Relaxed structures: SnSi4C3Ge2

In SnSi4C3Ge2, every Sn atom was replaced by Hf, Ta or Pb. Each began in the structure of SnSi4C3Ge2, and the atoms and the lattice relaxed within its symmetry.

SnSi4C3Ge2 (Cm), relaxed in r2SCAN:
{"group": "Cm", "cell": {"a": 11.272, "b": 3.467, "c": 8.665, "beta": 117.8}, "sites": [["C", "2a", 0.198, 0, 0.8008], ["C", "2a", 0.4157, 0, 0.6292], ["C", "2a", 0.4666, 0.5, 0.9352], ["Ge", "2a", 0.1115, 0.5, 0.4229], ["Ge", "2a", 0.3122, 0.5, 0.2], ["Si", "2a", 0.0053, 0, 0.7456], ["Si", "2a", 0.2353, 0, 0.6013], ["Si", "2a", 0.2924, 0.5, 0.9136], ["Si", "2a", 0.4008, 0, 0.4014], ["Sn", "2a", 0.0623, 0.5, 0.0999]]}

SnSi4C3Ge2 (Cm), relaxed in PBEsol:
{"group": "Cm", "cell": {"a": 11.2, "b": 3.426, "c": 8.708, "beta": 117.45}, "sites": [["C", "2a", 0.1972, 0, 0.801], ["C", "2a", 0.417, 0, 0.6316], ["C", "2a", 0.4661, 0.5, 0.9337], ["Ge", "2a", 0.1111, 0.5, 0.4208], ["Ge", "2a", 0.3138, 0.5, 0.1986], ["Si", "2a", 0.0056, 0, 0.7457], ["Si", "2a", 0.2369, 0, 0.6051], ["Si", "2a", 0.2909, 0.5, 0.9105], ["Si", "2a", 0.4, 0, 0.4045], ["Sn", "2a", 0.0613, 0.5, 0.0986]]}

SnSi4C3Ge2 (Cm), relaxed in r2SCAN+rVV10:
{"group": "Cm", "cell": {"a": 11.244, "b": 3.453, "c": 8.661, "beta": 117.74}, "sites": [["C", "2a", 0.1979, 0, 0.8009], ["C", "2a", 0.4159, 0, 0.6296], ["C", "2a", 0.4665, 0.5, 0.935], ["Ge", "2a", 0.1114, 0.5, 0.4223], ["Ge", "2a", 0.3123, 0.5, 0.1996], ["Si", "2a", 0.0054, 0, 0.7457], ["Si", "2a", 0.2355, 0, 0.6018], ["Si", "2a", 0.2922, 0.5, 0.9133], ["Si", "2a", 0.4007, 0, 0.4019], ["Sn", "2a", 0.0622, 0.5, 0.0999]]}

SnSi4C3Ge2 (Cm), relaxed in HSE06:
{"group": "Cm", "cell": {"a": 11.264, "b": 3.484, "c": 8.615, "beta": 118.07}, "sites": [["C", "2a", 0.0338, 0, 0.0647], ["C", "2a", 0.0836, 0.5, 0.37], ["C", "2a", 0.3019, 0.5, 0.1988], ["Ge", "2a", 0.188, 0, 0.7988], ["Ge", "2a", 0.3877, 0, 0.5765], ["Si", "2a", 0.0994, 0.5, 0.599], ["Si", "2a", 0.2079, 0, 0.0862], ["Si", "2a", 0.2644, 0.5, 0.3995], ["Si", "2a", 0.4946, 0.5, 0.2549], ["Sn", "2a", 0.4387, 0, 0.9017]]}

SnSi4C3Ge2 (Cm), relaxed in HSE12:
{"group": "Cm", "cell": {"a": 11.254, "b": 3.482, "c": 8.596, "beta": 118.13}, "sites": [["C", "2a", 0.1983, 0, 0.8013], ["C", "2a", 0.4163, 0, 0.6298], ["C", "2a", 0.4663, 0.5, 0.9357], ["Ge", "2a", 0.1124, 0.5, 0.4236], ["Ge", "2a", 0.3117, 0.5, 0.2014], ["Si", "2a", 0.0054, 0, 0.7452], ["Si", "2a", 0.2354, 0, 0.6001], ["Si", "2a", 0.2922, 0.5, 0.9141], ["Si", "2a", 0.4006, 0, 0.4006], ["Sn", "2a", 0.0613, 0.5, 0.0984]]}

HfSi4C3Ge2 (Cm), relaxed in PBEsol:
{"group": "Cm", "cell": {"a": 10.785, "b": 3.263, "c": 8.897, "beta": 112.91}, "sites": [["C", "2a", 0.1997, 0, 0.8027], ["C", "2a", 0.426, 0, 0.6293], ["C", "2a", 0.4687, 0.5, 0.9287], ["Ge", "2a", 0.1379, 0.5, 0.4174], ["Ge", "2a", 0.2928, 0.5, 0.1992], ["Hf", "2a", 0.0146, 0.5, 0.0961], ["Si", "2a", 0.0086, 0, 0.7446], ["Si", "2a", 0.2454, 0, 0.6152], ["Si", "2a", 0.2879, 0.5, 0.9064], ["Si", "2a", 0.4184, 0, 0.4102]]}

HfSi4C3Ge2 (Cm), relaxed in r2SCAN+rVV10:
{"group": "Cm", "cell": {"a": 10.807, "b": 3.406, "c": 8.726, "beta": 114.6}, "sites": [["C", "2a", 0.0298, 0, 0.0684], ["C", "2a", 0.0753, 0.5, 0.374], ["C", "2a", 0.2977, 0.5, 0.1949], ["Ge", "2a", 0.2038, 0, 0.7984], ["Ge", "2a", 0.3646, 0, 0.5734], ["Hf", "2a", 0.4813, 0, 0.9039], ["Si", "2a", 0.0873, 0.5, 0.6008], ["Si", "2a", 0.2112, 0, 0.089], ["Si", "2a", 0.2573, 0.5, 0.3904], ["Si", "2a", 0.4916, 0.5, 0.2568]]}

HfSi4C3Ge2 (Cm), relaxed in HSE06:
{"group": "Cm", "cell": {"a": 10.813, "b": 3.399, "c": 8.759, "beta": 114.51}, "sites": [["C", "2a", 0.2019, 0, 0.8052], ["C", "2a", 0.4247, 0, 0.6267], ["C", "2a", 0.4693, 0.5, 0.9302], ["Ge", "2a", 0.1355, 0.5, 0.4264], ["Ge", "2a", 0.2974, 0.5, 0.2023], ["Hf", "2a", 0.0184, 0.5, 0.095], ["Si", "2a", 0.008, 0, 0.7426], ["Si", "2a", 0.2432, 0, 0.6109], ["Si", "2a", 0.2883, 0.5, 0.9092], ["Si", "2a", 0.4132, 0, 0.4016]]}

HfSi4C3Ge2 (Cm), relaxed in HSE12:
{"group": "Cm", "cell": {"a": 10.801, "b": 3.403, "c": 8.74, "beta": 114.63}, "sites": [["C", "2a", 0.0305, 0, 0.0697], ["C", "2a", 0.0754, 0.5, 0.3734], ["C", "2a", 0.2978, 0.5, 0.1948], ["Ge", "2a", 0.2024, 0, 0.7978], ["Ge", "2a", 0.3648, 0, 0.5728], ["Hf", "2a", 0.4814, 0, 0.9049], ["Si", "2a", 0.0871, 0.5, 0.5987], ["Si", "2a", 0.2115, 0, 0.0906], ["Si", "2a", 0.2571, 0.5, 0.3898], ["Si", "2a", 0.4919, 0.5, 0.2574]]}

TaSi4C3Ge2 (Cm), unstable to distortion according to a learned potential, relaxed in PBEsol:
{"group": "Cm", "cell": {"a": 9.931, "b": 3.049, "c": 9.81, "beta": 109.68}, "sites": [["C", "2a", 0.1922, 0, 0.788], ["C", "2a", 0.4196, 0, 0.6538], ["C", "2a", 0.4746, 0.5, 0.9404], ["Ge", "2a", 0.1514, 0.5, 0.3893], ["Ge", "2a", 0.3218, 0.5, 0.1613], ["Si", "2a", 0.2217, 0, 0.61], ["Si", "2a", 0.2736, 0.5, 0.898], ["Si", "2a", 0.4072, 0, 0.4562], ["Si", "2a", 0.4992, 0.5, 0.7598], ["Ta", "2a", 0.0387, 0.5, 0.0933]]}

TaSi4C3Ge2 (Cm), unstable to distortion according to a learned potential, relaxed in r2SCAN+rVV10:
{"group": "Cm", "cell": {"a": 10.05, "b": 3.058, "c": 9.833, "beta": 110.36}, "sites": [["C", "2a", 0.0226, 0, 0.0604], ["C", "2a", 0.0776, 0.5, 0.3444], ["C", "2a", 0.3055, 0.5, 0.2135], ["Ge", "2a", 0.1827, 0, 0.8469], ["Ge", "2a", 0.3617, 0, 0.6029], ["Si", "2a", 0.0974, 0.5, 0.5438], ["Si", "2a", 0.2214, 0, 0.1043], ["Si", "2a", 0.2728, 0.5, 0.3885], ["Si", "2a", 0.4964, 0.5, 0.2397], ["Ta", "2a", 0.462, 0, 0.9055]]}

TaSi4C3Ge2 (Cm), unstable to distortion according to a learned potential, relaxed in HSE06:
{"group": "Cm", "cell": {"a": 10.022, "b": 3.059, "c": 9.837, "beta": 110.31}, "sites": [["C", "2a", 0.1933, 0, 0.7864], ["C", "2a", 0.4211, 0, 0.6559], ["C", "2a", 0.4764, 0.5, 0.94], ["Ge", "2a", 0.1438, 0.5, 0.394], ["Ge", "2a", 0.3195, 0.5, 0.1552], ["Si", "2a", 0.0021, 0, 0.7603], ["Si", "2a", 0.2253, 0, 0.6114], ["Si", "2a", 0.2764, 0.5, 0.8957], ["Si", "2a", 0.4038, 0, 0.4577], ["Ta", "2a", 0.0382, 0.5, 0.0933]]}

TaSi4C3Ge2 (Cm), unstable to distortion according to a learned potential, relaxed in HSE12:
{"group": "Cm", "cell": {"a": 10.017, "b": 3.057, "c": 9.827, "beta": 110.46}, "sites": [["C", "2a", 0.023, 0, 0.0598], ["C", "2a", 0.0789, 0.5, 0.3438], ["C", "2a", 0.3065, 0.5, 0.2139], ["Ge", "2a", 0.1807, 0, 0.8459], ["Ge", "2a", 0.3572, 0, 0.6053], ["Si", "2a", 0.0967, 0.5, 0.5421], ["Si", "2a", 0.223, 0, 0.1047], ["Si", "2a", 0.2744, 0.5, 0.3886], ["Si", "2a", 0.4975, 0.5, 0.2396], ["Ta", "2a", 0.462, 0, 0.9065]]}

PbSi4C3Ge2 (Cm), relaxed in PBEsol:
{"group": "Cm", "cell": {"a": 11.237, "b": 3.456, "c": 8.782, "beta": 117.3}, "sites": [["C", "2a", 0.1952, 0, 0.802], ["C", "2a", 0.4155, 0, 0.6295], ["C", "2a", 0.4593, 0.5, 0.9234], ["Ge", "2a", 0.1126, 0.5, 0.4282], ["Ge", "2a", 0.3232, 0.5, 0.201], ["Pb", "2a", 0.0654, 0.5, 0.1008], ["Si", "2a", 0.0034, 0, 0.7427], ["Si", "2a", 0.2376, 0, 0.609], ["Si", "2a", 0.2885, 0.5, 0.9085], ["Si", "2a", 0.3993, 0, 0.4048]]}

PbSi4C3Ge2 (Cm), relaxed in r2SCAN+rVV10:
{"group": "Cm", "cell": {"a": 11.286, "b": 3.486, "c": 8.726, "beta": 117.57}, "sites": [["C", "2a", 0.0401, 0, 0.0753], ["C", "2a", 0.0853, 0.5, 0.3725], ["C", "2a", 0.3039, 0.5, 0.1983], ["Ge", "2a", 0.1799, 0, 0.7984], ["Ge", "2a", 0.3867, 0, 0.5696], ["Pb", "2a", 0.4347, 0, 0.8974], ["Si", "2a", 0.0996, 0.5, 0.5981], ["Si", "2a", 0.2098, 0, 0.0885], ["Si", "2a", 0.2636, 0.5, 0.3947], ["Si", "2a", 0.4964, 0.5, 0.2573]]}

PbSi4C3Ge2 (Cm), relaxed in HSE06:
{"group": "Cm", "cell": {"a": 11.313, "b": 3.517, "c": 8.666, "beta": 117.98}, "sites": [["C", "2a", 0.0395, 0, 0.0737], ["C", "2a", 0.0847, 0.5, 0.372], ["C", "2a", 0.3034, 0.5, 0.1983], ["Ge", "2a", 0.1814, 0, 0.7971], ["Ge", "2a", 0.3862, 0, 0.5689], ["Pb", "2a", 0.4359, 0, 0.8988], ["Si", "2a", 0.0997, 0.5, 0.5992], ["Si", "2a", 0.2096, 0, 0.0877], ["Si", "2a", 0.2636, 0.5, 0.3967], ["Si", "2a", 0.4961, 0.5, 0.2576]]}

PbSi4C3Ge2 (Cm), relaxed in HSE12:
{"group": "Cm", "cell": {"a": 11.3, "b": 3.511, "c": 8.648, "beta": 118.01}, "sites": [["C", "2a", 0.1968, 0, 0.8017], ["C", "2a", 0.4153, 0, 0.6279], ["C", "2a", 0.4608, 0.5, 0.9269], ["Ge", "2a", 0.1137, 0.5, 0.4308], ["Ge", "2a", 0.318, 0.5, 0.2028], ["Pb", "2a", 0.064, 0.5, 0.1013], ["Si", "2a", 0.0039, 0, 0.7426], ["Si", "2a", 0.2363, 0, 0.6029], ["Si", "2a", 0.2907, 0.5, 0.9126], ["Si", "2a", 0.4005, 0, 0.4006]]}
